Relaxed structures: BaRuO3

In BaRuO3, a fraction x of the Ba atoms was replaced by Ca. Every composition used one cell of 10 atoms with 2 of these sites, and the atoms and the lattice relaxed.

BaRuO3 (Pm-3m), spin-polarized, relaxed in PW91 (VASP):
{"group": "Pm-3m", "cell": {"a": 4.036}, "sites": [["Ba", "1b", 0.5, 0.5, 0.5], ["O", "3d", 0, 0, 0.5], ["Ru", "1a", 0, 0, 0]]}

BaCaRu2O6 (Fm-3m), spin-polarized, unstable to distortion according to a learned potential, relaxed in PW91 (VASP):
{"group": "Fm-3m", "cell": {"a": 7.95}, "sites": [["Ba", "4a", 0, 0, 0], ["Ca", "4b", 0, 0, 0.5], ["O", "24d", 0, 0.25, 0.25], ["Ru", "8c", 0.25, 0.25, 0.25]]}

BaCaRu2O6 (Fm-3m), spin-polarized, unstable to distortion according to a learned potential, relaxed in r2SCAN (our DFT code):
{"group": "Fm-3m", "cell": {"a": 7.914}, "sites": [["Ba", "4b", 0, 0, 0.5], ["Ca", "4a", 0, 0, 0], ["O", "24d", 0, 0.25, 0.25], ["Ru", "8c", 0.25, 0.25, 0.25]]}

CaRuO3 (Pm-3m), spin-polarized, relaxed in PW91 (VASP):
{"group": "Pm-3m", "cell": {"a": 3.912}, "sites": [["Ca", "1a", 0, 0, 0], ["O", "3c", 0, 0.5, 0.5], ["Ru", "1b", 0.5, 0.5, 0.5]]}
